Relaxed structures: CePtZn

Films of CePtZn with (001) faces were cut to different thicknesses. Each has the bulk's composition, and bare surfaces. The in-plane lattice was held at the bulk's, and all atoms relaxed.

The (001) surface of CePtZn (Pnma), 4.0 Å film, spin-polarized, relaxed in PBEsol:
6
Lattice="6.7786 0 0 0 4.3183 0 0 0 15.9046" pbc="T T F"
Zn 3.685 1.08 6.152
Ce 0.276 3.239 7.168
Pt 1.976 1.08 7.939
Pt 5.366 1.08 7.966
Ce 3.665 3.239 8.737
Zn 0.296 1.08 9.752

The (001) surface of CePtZn (Pnma), 7.9 Å film, spin-polarized, relaxed in PBEsol:
12
Lattice="6.7786 0 0 0 4.3183 0 0 0 19.8754" pbc="T T F"
Zn 3.577 1.08 6.527
Ce 6.251 3.239 6.817
Pt 1.2 1.08 7.448
Pt 5.204 1.08 8.548
Ce 2.846 3.239 8.59
Zn 5.994 3.239 9.915
Zn 0.785 1.08 9.961
Ce 3.933 1.08 11.285
Pt 1.575 3.239 11.327
Pt 5.578 3.239 12.427
Ce 0.528 1.08 13.058
Zn 3.202 3.239 13.348
